Crystal record: W2CoRh (P1)

W2CoRh was modelled from MoCo (Pmma) by replacing Mo by W, then replacing 50% of the Co by Rh in an ordered pattern.

We optimised the atoms and lattice with plane-wave r2SCAN in our DFT code. We then ran the hybrid HSE06 (our DFT code) on the result. For comparison we relaxed it with the machine-learned potential MACE-MPA-0.

Computing times, on virtual CPUs of a shared Intel Xeon server
Method | k-points | One run
r2SCAN (our DFT code) | 7×7×5 | 5.2 min on 4 CPUs
r2SCAN (VASP) | 7×7×5 | not given
r2SCAN+rVV10 (our DFT code) | 7×7×5 | 6.9 min on 2 CPUs
HSE06 (our DFT code) | 7×7×5 | 9.7 min on 8 CPUs
MACE-MPA-0 | n/a | under 1 s on 1 CPU
One run is the wall time to compute the 12-atom cell from scratch, at fixed geometry with those k-points, plus any analysis of its bands, orbitals and charges, which differs between methods.

The properties listed below are for a state with no moment on Co. HSE06 tends to make a metal's bands too wide and its moments too large, so a GGA is often nearer to measurement. The density of states is a broadened average over interpolated bands, and can be 20% or more from the value at the Fermi level itself.

The crystal is triclinic (P1). Its primitive cell in extended XYZ format, in Å:
12
Lattice="4.3628 -2.6948 -0.0109 -0.0093 2.6986 4.7133 -4.3588 -2.6697 4.7051" pbc="T T T"
Co -1.071 -1.336 7.88
Co 3.269 -1.33 3.19
Co 1.053 -1.329 6.23
Rh -1.13 -1.33 3.151
Rh -3.258 -1.317 6.277
Rh 1.123 -1.361 1.545
W -1.043 -2.664 5.565
W 3.258 -2.691 0.787
W -1.096 0.023 5.536
W 1.128 -0.01 3.883
W 1.071 -2.68 3.867
W -3.337 0.029 8.534

Method | Volume per atom (Å³) | Density of states within 0.4 eV of E_F (states/eV per atom)
r2SCAN | 13.78 | 0.78
HSE06 | n/a | 0.62
MACE-MPA-0 | 13.99 | n/a

It has no band gap in r2SCAN, and the states at the Fermi level are mainly W d and Co d. It has none in HSE06 either.